Relaxed structures: HgZn3S4

In HgZn3S4, every S atom was replaced by Se or Te. Each began in the structure of HgZn3S4, and the atoms and the lattice relaxed within its symmetry.

HgZn3S4 (P-43m), relaxed in B3LYP+SOC (our DFT code):
{"group": "P-43m", "cell": {"a": 5.623}, "sites": [["Hg", "1a", 0, 0, 0], ["S", "4e", 0.263, 0.263, 0.263], ["Zn", "3c", 0, 0.5, 0.5]]}

HgZn3S4 (P-43m), relaxed in LDA (CP2K):
{"group": "P-43m", "cell": {"a": 5.436}, "sites": [["Hg", "1a", 0, 0, 0], ["S", "4e", 0.2644, 0.2644, 0.2644], ["Zn", "3c", 0, 0.5, 0.5]]}

HgZn3Se4 (P-43m), relaxed in B3LYP+SOC (our DFT code):
{"group": "P-43m", "cell": {"a": 5.905}, "sites": [["Hg", "1a", 0, 0, 0], ["Se", "4e", 0.2618, 0.2618, 0.2618], ["Zn", "3c", 0, 0.5, 0.5]]}

HgZn3Se4 (P-43m), relaxed in LDA (CP2K):
{"group": "P-43m", "cell": {"a": 5.71}, "sites": [["Hg", "1a", 0, 0, 0], ["Se", "4e", 0.263, 0.263, 0.263], ["Zn", "3c", 0, 0.5, 0.5]]}

HgZn3Te4 (P-43m), relaxed in r2SCAN (our DFT code):
{"group": "P-43m", "cell": {"a": 6.226}, "sites": [["Hg", "1a", 0, 0, 0], ["Te", "4e", 0.2604, 0.2604, 0.2604], ["Zn", "3c", 0, 0.5, 0.5]]}

HgZn3Te4 (P-43m), relaxed in HSE06 (our DFT code):
{"group": "P-43m", "cell": {"a": 6.249}, "sites": [["Hg", "1a", 0, 0, 0], ["Te", "4e", 0.2595, 0.2595, 0.2595], ["Zn", "3c", 0, 0.5, 0.5]]}

HgZn3Te4 (P-43m), relaxed in B3LYP+SOC (our DFT code):
{"group": "P-43m", "cell": {"a": 6.356}, "sites": [["Hg", "1a", 0, 0, 0], ["Te", "4e", 0.2593, 0.2593, 0.2593], ["Zn", "3c", 0, 0.5, 0.5]]}

HgZn3Te4 (P-43m), relaxed in LDA (CP2K):
{"group": "P-43m", "cell": {"a": 6.136}, "sites": [["Hg", "1a", 0, 0, 0], ["Te", "4e", 0.2606, 0.2606, 0.2606], ["Zn", "3c", 0, 0.5, 0.5]]}

HgZn3Se4 (P-43m), held on the lattice of HgZn3S4, relaxed in r2SCAN (our DFT code):
{"group": "P-43m", "cell": {"a": 5.521}, "sites": [["Hg", "1a", 0, 0, 0], ["Se", "4e", 0.2641, 0.2641, 0.2641], ["Zn", "3c", 0, 0.5, 0.5]]}

HgZn3Se4 (P-43m), held on the lattice of HgZn3S4, relaxed in PBEsol (our DFT code):
{"group": "P-43m", "cell": {"a": 5.483}, "sites": [["Hg", "1a", 0, 0, 0], ["Se", "4e", 0.2641, 0.2641, 0.2641], ["Zn", "3c", 0, 0.5, 0.5]]}

HgZn3Se4 (P-43m), held on the lattice of HgZn3S4, relaxed in HSE06 (our DFT code):
{"group": "P-43m", "cell": {"a": 5.547}, "sites": [["Hg", "1a", 0, 0, 0], ["Se", "4e", 0.2631, 0.2631, 0.2631], ["Zn", "3c", 0, 0.5, 0.5]]}

HgZn3Se4 (P-43m), held on the lattice of HgZn3S4, relaxed in B3LYP+SOC (our DFT code):
{"group": "P-43m", "cell": {"a": 5.624}, "sites": [["Hg", "1a", 0, 0, 0], ["Se", "4e", 0.263, 0.263, 0.263], ["Zn", "3c", 0, 0.5, 0.5]]}

HgZn3Se4 (P-43m), held on the lattice of HgZn3S4, relaxed in LDA (CP2K):
{"group": "P-43m", "cell": {"a": 5.436}, "sites": [["Hg", "1a", 0, 0, 0], ["Se", "4e", 0.2642, 0.2642, 0.2642], ["Zn", "3c", 0, 0.5, 0.5]]}
